Crystal record: Sc2Ge2O5 (P-3m1)

The starting structure is that of Ge2Sb2Te5 (P-3m1), with Sb replaced by Sc and Te replaced by O.

How was it computed?
The geometry is from rev-vdW-DF2 (VASP, 520 eV cutoff) under symmetry constraints. Single-point runs followed with G0W0@PBE (VASP) and the hybrid HSE06 (VASP).

Computing times, on virtual CPUs of a shared server
Method | k-points | One run
rev-vdW-DF2 (VASP) | 9×9×2 | 2.1 min on 1 CPU
HSE06 (VASP) | 5×5×1 | 6.6 min on 2 CPUs
G0W0@PBE (VASP) | 4×4×1 | 5.4 min on 16 CPUs
One run is the wall time to compute the 9-atom cell from scratch, at fixed geometry with those k-points, plus any analysis of its bands, orbitals and charges, which differs between methods.

A machine-learned potential finds that this structure, once disturbed, distorts and gains at least 240 meV per atom. The G0W0@PBE gap is rough, as its k-mesh is coarse. The HSE06 k-mesh misses a band edge, which was reached by a step of 0.50 eV along the rev-vdW-DF2 bands.

What does the calculation predict?
Property | Method and value
Band gap (eV) | rev-vdW-DF2 gives 1.01, G0W0@PBE gives 1.43, HSE06 gives 1.69
Formation energy (eV/atom) | rev-vdW-DF2 gives −2.336
Volume per atom (Å³) | rev-vdW-DF2 gives 13.09
Harmonic-mean electron mass (m_e) | rev-vdW-DF2 gives 0.629

In rev-vdW-DF2 the valence edge is mainly O p. r2SCAN in the program GPAW has no result, as it didn't converge within the allowed steps.

What is known of its stability?
At 0 K, rev-vdW-DF2 finds it unstable, with imaginary vibration at the zone centre (down to 155i cm⁻¹).

Where are the atoms?
The crystal is trigonal (P-3m1). Its primitive cell in fractional coordinates:
a, b, c = 3.256, 3.256, 12.83 Å; α, β, γ = 90°, 90°, 120°
O 0 0 0
O 0.6667 0.3333 0.7754
O 0.3333 0.6667 0.2246
O 0.3333 0.6667 0.6102
O 0.6667 0.3333 0.3898
Sc 0 0 0.6665
Sc 0 0 0.3335
Ge 0.3333 0.6667 0.8888
Ge 0.6667 0.3333 0.1112